Crystal record: TiIn7 (Fm-3m)

This crystal was modelled from TiAl7 (Fm-3m) by replacing Al by In.

How was it computed?
Our DFT code relaxed the cell in r2SCAN, with our DFT code's soft PAW datasets, plane waves to 500 eV, Gaussian smearing of 0.1 eV. A copy was also relaxed with the hybrid HSE06 (our DFT code), PBEsol (our DFT code) and the machine-learned potential SevenNet-l3i5.

Computing times, on virtual CPUs of a shared AMD EPYC server
Method | k-points | One run
r2SCAN (our DFT code) | 8×8×8 | 31 s on 1 CPU
r2SCAN (VASP) | 8×8×8 | not given
PBEsol (our DFT code) | 8×8×8 | 30 s on 1 CPU
r2SCAN+D3(BJ)-ATM (our DFT code) | 8×8×8 | 31 s on 1 CPU
OFR2 (VASP) | 8×8×8 | not given
HSEsol (our DFT code) | 7×7×7 | 35 s on 8 CPUs
HSE06 (our DFT code) | 7×7×7 | 40 s on 8 CPUs
SevenNet-l3i5 | n/a | under 1 s on 1 CPU
PBEsol+DMFT (w2dynamics) | 8×8×8 | not given
One run is the wall time to compute the 8-atom cell from scratch, at fixed geometry with those k-points, plus any analysis of its bands, orbitals and charges, which differs between methods. DMFT's k-points and times are for primitive cells, which can have fewer atoms, and one run covers its bands and all the iterations of its loop.

A machine-learned potential finds that this structure, once disturbed, distorts and gains at least 67 meV per atom. r2SCAN: This metal's shear constants change too much with the k-mesh or smearing to give. HSE06 tends to make a metal's bands too wide and its moments too large, so a GGA is often nearer to measurement. The density of states is a broadened average over interpolated bands, and can be 20% or more from the value at the Fermi level itself.

Where are the atoms?
data_TiIn7
_symmetry_space_group_name_H-M 'Fm-3m'
_symmetry_Int_Tables_number 225
_cell_length_a 9.098
_cell_length_b 9.098
_cell_length_c 9.098
_cell_angle_alpha 90
_cell_angle_beta 90
_cell_angle_gamma 90
loop_
_atom_site_label
_atom_site_fract_x
_atom_site_fract_y
_atom_site_fract_z
In1 0 0 0.5
In2 0 0.25 0.25
Ti1 0 0 0

What does the calculation predict?
Property | r2SCAN | HSE06 | PBEsol | SevenNet-l3i5
Formation energy (eV/atom) | 0.036 | 0.076 | 0.036 | 0.017
Volume per atom (Å³) | 23.54 | 23.66 | 22.98 | 24.32
Bulk modulus (GPa) | 58 | 57 | 59 | 47
Density of states at E_F (states/eV per atom) | 0.67 | 0.61 | 0.70 | n/a
Shear modulus (GPa) | n/a | 5 | n/a | 5
Debye temperature from elasticity (K) | n/a | 99 | n/a | 100
Highest phonon at Γ (cm⁻¹) | n/a | 140 | 142 | 104

It has no band gap in r2SCAN, and the states at the Fermi level are mainly Ti d and In p. It has none in HSEsol or HSE06 either. Dynamical mean-field theory (PBEsol+DMFT in w2dynamics; U = 3.7 eV and J = 0.57 eV on Ti d) describes the paramagnet at 600 K. Such results depend on U and J. The paramagnet is a Fermi liquid. It has a mass enhancement of 1.2 and no large unscreened d moment.

What is known of its stability?
At 0 K, PBEsol finds no imaginary vibration at the zone centre. In r2SCAN it is unstable against its elements.